Relaxed structures: BaPd2As2

In BaPd2As2, a fraction x of the As atoms was replaced by Bi. Every composition used one cell of 10 atoms with 4 of these sites, and the atoms and the lattice relaxed.

Ba2Pd4BiAs3 (I4mm), relaxed in PBEsol (GPAW):
{"group": "I4mm", "cell": {"a": 6.219, "c": 11.781}, "sites": [["As", "2a", 0, 0, 0.1319], ["As", "2a", 0, 0, 0.634], ["As", "2a", 0, 0, 0.8625], ["Ba", "4b", 0, 0.5, 0.0106], ["Bi", "2a", 0, 0, 0.3784], ["Pd", "8c", 0.2456, 0.2456, 0.743]]}

BaPd2BiAs (P4mm), relaxed in r2SCAN (VASP):
{"group": "P4mm", "cell": {"a": 4.48, "c": 6.252}, "sites": [["As", "1b", 0.5, 0.5, 0.2738], ["Ba", "1a", 0, 0, 0.0475], ["Bi", "1b", 0.5, 0.5, 0.7415], ["Pd", "2c", 0, 0.5, 0.4686]]}

BaPd2BiAs (P4mm), relaxed in PBEsol (GPAW):
{"group": "P4mm", "cell": {"a": 4.429, "c": 6.131}, "sites": [["As", "1a", 0, 0, 0.2676], ["Ba", "1b", 0.5, 0.5, 0.0433], ["Bi", "1a", 0, 0, 0.7484], ["Pd", "2c", 0, 0.5, 0.4704]]}

Ba2Pd4Bi3As (I4mm), unstable to distortion according to a learned potential, relaxed in PBEsol (GPAW):
{"group": "I4mm", "cell": {"a": 6.393, "c": 12.479}, "sites": [["As", "2a", 0, 0, 0.635], ["Ba", "4b", 0, 0.5, 0.0136], ["Bi", "2a", 0, 0, 0.1261], ["Bi", "2a", 0, 0, 0.374], ["Bi", "2a", 0, 0, 0.8729], ["Pd", "8c", 0.2428, 0.2428, 0.7412]]}
